Relaxed structures: VMoC

The amount of Nb in strained VMoC was varied, by putting it in place of one V atom in cells of 24 and 12 atoms. In each cell the atoms and the lattice normal to the strained plane relaxed.

VMoC (Cm), under +1% of biaxial strain in the (11-20) plane, relaxed in PBE (Quantum ESPRESSO):
{"group": "Cm", "cell": {"a": 5.217, "b": 2.965, "c": 4.622, "beta": 90.0}, "sites": [["C", "2a", 0.4999, 0.5, 0.4894], ["Mo", "2a", 0.1671, 0.5, 0.7546], ["V", "2a", 0.333, 0, 0.2561]]}

VMoC (Cm), under +1% of biaxial strain in the (11-20) plane, relaxed in r2SCAN (VASP):
{"group": "Cm", "cell": {"a": 5.217, "b": 2.954, "c": 4.622, "beta": 90.0}, "sites": [["C", "2a", 0.4998, 0.5, 0.4891], ["Mo", "2a", 0.1671, 0.5, 0.7564], ["V", "2a", 0.333, 0, 0.2545]]}

Nb substituting for V in VMoC (Cm), under +1% of biaxial strain in the (11-20) plane, 12.5% Nb, relaxed in PBE (Quantum ESPRESSO):
24
Lattice="-4.6217 5.2175 0 -4.6217 -5.2175 0 4.6217 0 5.9792" pbc="T T T"
C -6.988 -0.005 0.003
C -2.335 -2.64 1.495
Nb -3.513 -0.864 1.495
Mo -5.782 0.868 1.495
Mo -1.124 0.886 1.495
C -2.369 2.608 1.495
V -3.444 4.341 1.495
V -3.436 -3.495 2.996
Mo -1.124 -1.742 2.996
C -2.318 0.023 3.024
C 2.255 -0.005 2.987
V -3.43 1.751 3.004
Mo -1.166 3.471 3
Mo -1.122 -4.344 4.466
C -2.362 -2.613 4.471
V -3.432 -0.865 4.496
V 1.189 -0.865 4.473
Mo -1.122 0.874 4.502
C -2.362 2.605 4.498
C 2.303 0.023 5.944
V 1.185 -3.495 5.973
Mo -1.166 -1.747 5.969
V 1.192 1.751 5.965
Mo -1.124 3.476 5.973

Nb substituting for V in VMoC (Cm), under +1% of biaxial strain in the (11-20) plane, 25% Nb, relaxed in PBE (Quantum ESPRESSO):
12
Lattice="4.6217 0 -3.015 4.6217 0 3.015 0 -5.2175 -3.015" pbc="T T T"
Mo 3.502 -4.342 -4.522
C 2.297 -5.198 -2.99
C 6.918 -5.198 -3.04
V 5.815 -3.482 -3.011
Mo 3.465 -1.75 -3.009
Mo 3.481 -4.333 -1.507
C 2.274 -2.644 -1.507
C 6.885 -2.613 -1.507
V 5.82 -0.867 -1.507
V 5.815 -3.482 -0.004
Mo 3.465 -1.75 -0.006
Nb 5.724 -0.864 1.507

Nb substituting for V in VMoC (Cm), under +1% of biaxial strain in the (11-20) plane, 25% Nb, relaxed in r2SCAN (VASP):
12
Lattice="4.6217 0 -3.0092 4.6217 0 3.0092 0 -5.2175 -3.0092" pbc="T T T"
Mo 3.512 -4.341 -4.514
C 2.299 -5.196 -2.979
C 6.921 -5.196 -3.039
V 5.809 -3.483 -3.005
Mo 3.469 -1.749 -3.001
Mo 3.488 -4.33 -1.505
C 2.275 -2.65 -1.505
C 6.885 -2.613 -1.505
V 5.813 -0.868 -1.505
V 5.809 -3.483 -0.005
Mo 3.469 -1.749 -0.008
Nb 5.71 -0.865 1.505
